Monoclinic NaCoZr2Cl11 from first principles

NaCoZr2Cl11 was built from NaCoZr2F11 (C2/m) by replacing F by Cl.

How was it computed?
VASP relaxed the cell in PBE, with PBE PAW potentials (Na_pv, Cl, Co, Zr_sv), a 520 eV cutoff, Gaussian smearing of 0.1 eV. That geometry also served for local-orbital PBE+U (GPAW; U = 3.3 eV on Co 3d) and SCAN (GPAW).

Computing times, on virtual CPUs of a shared server
Method | k-points | One run
PBE (VASP) | 4×4×3 | not given
PBE+U (GPAW) | 4×4×3 | 8.1 min on 4 CPUs
SCAN (GPAW) | 4×4×3 | 48 min on 8 CPUs
HSE06 (VASP) | 2×2×2 | not given
One run is the wall time to compute the 15-atom cell from scratch, at fixed geometry with those k-points, plus any analysis of its bands, orbitals and charges, which differs between methods.

A machine-learned potential finds that this structure, once disturbed, distorts and gains at least 14 meV per atom. The spins were started parallel, and another order may lie lower.

Where are the atoms?
The crystal is monoclinic (C2/m). Its primitive cell in fractional coordinates:
a, b, c = 6.951, 6.951, 9.448 Å; α, β, γ = 110.22°, 110.22°, 73.19°
Cl 0.1699 0.7799 0.6848
Cl 0.8301 0.2201 0.3152
Cl 0.2735 0.2735 0.114
Cl 0.3241 0.6759 0
Cl 0.7562 0.7562 0.3435
Cl 0.6759 0.3241 0
Cl 0.2201 0.8301 0.3152
Cl 0.7799 0.1699 0.6848
Cl 0.7265 0.7265 0.886
Cl 0.2438 0.2438 0.6565
Cl 0.5 0.5 0.5
Na 0 0 0
Co 0 0 0.5
Zr 0.5108 0.5108 0.2386
Zr 0.4892 0.4892 0.7614

What does the calculation predict?
Property | Method and value
Band gap (eV) | PBE gives 0.00, PBE+U gives 2.25, SCAN gives 2.11
Formation energy (eV/atom) | PBE gives −1.477
Spin moment per atom (μB) | PBE gives 0.20, PBE+U gives 0.20, SCAN gives 0.20
Volume per atom (Å³) | PBE gives 26.29
Harmonic-mean electron mass (m_e) | PBE+U gives 1.895

It has no band gap in PBE. In GPAW, PBE gives a band gap of 0.50 eV.